Relaxed structures: Pb2ScBiO6

In Pb2ScBiO6, every Pb atom was replaced by Ca or Ba. Each began in the structure of Pb2ScBiO6, and the atoms and the lattice relaxed within its symmetry.

Pb2ScBiO6 (R-3), unstable to distortion according to a learned potential, relaxed in TPSS (VASP):
{"group": "R-3", "cell": {"a": 5.888, "c": 14.362}, "sites": [["Bi", "3a", 0, 0, 0], ["O", "18f", 0.012, 0.5721, 0.7565], ["Pb", "6c", 0, 0, 0.2344], ["Sc", "3b", 0, 0, 0.5]]}

Ca2ScBiO6 (R-3), relaxed in HSE06 (VASP):
{"group": "R-3", "cell": {"a": 5.693, "c": 14.065}, "sites": [["Bi", "3a", 0, 0, 0], ["Ca", "6c", 0, 0, 0.2321], ["O", "18f", 0.0113, 0.6011, 0.754], ["Sc", "3b", 0, 0, 0.5]]}

Ca2ScBiO6 (R-3), relaxed in PBEsol (VASP):
{"group": "R-3", "cell": {"a": 5.691, "c": 14.108}, "sites": [["Bi", "3a", 0, 0, 0], ["Ca", "6c", 0, 0, 0.2294], ["O", "18f", 0.0106, 0.6036, 0.7555], ["Sc", "3b", 0, 0, 0.5]]}

Ca2ScBiO6 (R-3), relaxed in r2SCAN (VASP):
{"group": "R-3", "cell": {"a": 5.719, "c": 14.065}, "sites": [["Bi", "3a", 0, 0, 0], ["Ca", "6c", 0, 0, 0.2329], ["O", "18f", 0.01, 0.4087, 0.7543], ["Sc", "3b", 0, 0, 0.5]]}

Ca2ScBiO6 (R-3), relaxed in TPSS (VASP):
{"group": "R-3", "cell": {"a": 5.736, "c": 14.269}, "sites": [["Bi", "3a", 0, 0, 0], ["Ca", "6c", 0, 0, 0.2276], ["O", "18f", 0.0114, 0.4072, 0.7559], ["Sc", "3b", 0, 0, 0.5]]}

Ba2ScBiO6 (R-3), relaxed in HSE06 (VASP):
{"group": "R-3", "cell": {"a": 5.914, "c": 14.484}, "sites": [["Ba", "6c", 0, 0, 0.25], ["Bi", "3a", 0, 0, 0], ["O", "18f", 0.0015, 0.5102, 0.7496], ["Sc", "3b", 0, 0, 0.5]]}

Ba2ScBiO6 (R-3), relaxed in r2SCAN (VASP):
{"group": "R-3", "cell": {"a": 5.938, "c": 14.54}, "sites": [["Ba", "6c", 0, 0, 0.25], ["Bi", "3a", 0, 0, 0], ["O", "18f", 0.0002, 0.5102, 0.75], ["Sc", "3b", 0, 0, 0.5]]}

Ba2ScBiO6 (R-3), relaxed in TPSS (VASP):
{"group": "R-3", "cell": {"a": 5.962, "c": 14.571}, "sites": [["Ba", "6c", 0, 0, 0.25], ["Bi", "3a", 0, 0, 0], ["O", "18f", 0.0011, 0.4781, 0.2497], ["Sc", "3b", 0, 0, 0.5]]}

Ba2ScBiO6 (R-3), held on the lattice of Pb2ScBiO6, relaxed in HSE06 (VASP):
{"group": "R-3", "cell": {"a": 5.85, "c": 14.242}, "sites": [["Ba", "6c", 0, 0, 0.25], ["Bi", "3a", 0, 0, 0], ["O", "18f", 0.0009, 0.5156, 0.7499], ["Sc", "3b", 0, 0, 0.5]]}

Ba2ScBiO6 (R-3), held on the lattice of Pb2ScBiO6, relaxed in PBEsol (VASP):
{"group": "R-3", "cell": {"a": 5.854, "c": 14.186}, "sites": [["Ba", "6c", 0, 0, 0.2501], ["Bi", "3a", 0, 0, 0], ["O", "18f", 0.0014, 0.4717, 0.2495], ["Sc", "3b", 0, 0, 0.5]]}

Ba2ScBiO6 (R-3), held on the lattice of Pb2ScBiO6, relaxed in r2SCAN (VASP):
{"group": "R-3", "cell": {"a": 5.872, "c": 14.256}, "sites": [["Ba", "6c", 0, 0, 0.2501], ["Bi", "3a", 0, 0, 0], ["O", "18f", 0.0002, 0.4831, 0.2498], ["Sc", "3b", 0, 0, 0.5]]}

Ba2ScBiO6 (R-3), held on the lattice of Pb2ScBiO6, relaxed in TPSS (VASP):
{"group": "R-3", "cell": {"a": 5.888, "c": 14.362}, "sites": [["Ba", "6c", 0, 0, 0.25], ["Bi", "3a", 0, 0, 0], ["O", "18f", 0.0016, 0.4757, 0.2495], ["Sc", "3b", 0, 0, 0.5]]}
